Relaxed structures: La2CdSnO6

Films of La2CdSnO6 with (001) faces were cut to different thicknesses. Each has the bulk's composition, and bare surfaces. Indices refer to the conventional cell of the ordered crystal (P21/c). The in-plane lattice was held at the bulk's, and all atoms relaxed.

The (001) surface of La2CdSnO6 (P21/c), 6.0 Å film, relaxed in PBEsol (Quantum ESPRESSO):
20
Lattice="8.2995 0 0 0 5.6943 0 0 0 18.5465" pbc="T T F"
O 4.262 1.905 6.787
O 8.055 1.845 6.982
La 2.203 2.692 7.423
O 6.451 5.008 7.728
Cd 4.284 0.017 7.764
Sn 8.228 0.17 8.046
La 6.025 2.708 8.032
O 1.942 0.517 8.115
O 3.7 3.89 8.724
O 0.624 4.025 8.793
O 4.623 1.042 9.823
O 7.699 1.178 9.754
O 6.381 3.364 10.431
Sn 0.094 3.017 10.501
La 2.298 5.555 10.514
O 1.872 2.161 10.819
Cd 4.038 2.864 10.783
La 6.12 5.539 11.124
O 0.268 4.692 11.565
O 4.061 4.752 11.76

The (001) surface of La2CdSnO6 (P21/c), 9.0 Å film, relaxed in PBEsol (Quantum ESPRESSO):
30
Lattice="8.2995 0 0 0 5.6943 0 0 0 21.5352" pbc="T T F"
O 4.213 1.981 6.816
O 8.018 1.882 7.055
O 6.465 4.941 7.495
Cd 4.328 0.008 7.598
La 2.148 2.695 7.552
O 1.882 0.383 7.906
Sn 8.167 0.121 8.026
La 6.033 2.729 8.056
O 3.704 3.961 8.75
O 0.549 4.035 9.041
O 4.531 1.021 9.658
O 7.631 1.145 9.712
La 2.35 5.529 10.287
O 6.412 3.531 10.677
Sn 0.016 2.847 10.768
Cd 4.165 2.847 10.768
O 1.919 2.163 10.859
La 5.98 0.166 11.248
O 0.7 4.549 11.824
O 3.8 4.673 11.877
O 7.781 1.659 12.494
O 4.626 1.734 12.785
La 2.298 2.966 13.48
Sn 0.164 5.573 13.509
O 6.449 5.311 13.629
Cd 4.002 5.687 13.937
O 1.866 0.753 14.04
La 6.183 2.999 13.983
O 0.312 3.812 14.481
O 4.118 3.713 14.719

The (001) surface of La2CdSnO6 (P21/c), 12.0 Å film, relaxed in PBEsol (Quantum ESPRESSO):
40
Lattice="8.2995 0 0 0 5.6943 0 0 0 24.524" pbc="T T F"
O 4.225 1.978 6.822
O 8.062 1.9 7.065
O 6.509 4.965 7.432
Cd 4.344 0.014 7.629
La 2.156 2.704 7.554
O 1.897 0.404 7.953
La 6.079 2.757 7.989
Sn 8.186 0.136 8.052
O 3.694 3.958 8.738
O 0.58 4.07 9.091
O 4.52 0.926 9.698
O 7.63 1.144 9.736
La 2.323 5.534 10.34
O 6.408 3.579 10.444
Cd 4.23 2.844 10.657
Sn 8.269 2.884 10.794
O 1.883 2.197 10.855
La 6.015 0.101 11.256
O 3.77 4.606 11.877
O 0.62 4.548 12.006
O 7.718 1.7 12.518
O 4.568 1.758 12.647
La 2.324 2.948 13.268
Sn 0.069 0.036 13.73
O 6.455 5.045 13.669
Cd 4.109 5.691 13.867
O 1.931 0.731 14.08
La 6.015 2.687 14.184
O 3.818 3.773 14.826
O 0.708 3.992 14.788
O 7.759 1.223 15.433
O 4.644 1.111 15.786
Sn 0.153 2.983 16.472
La 2.26 5.604 16.535
O 6.442 3.251 16.571
Cd 3.994 2.862 16.895
La 6.183 5.551 16.97
O 1.829 2.118 17.092
O 0.276 4.747 17.459
O 4.114 4.825 17.702
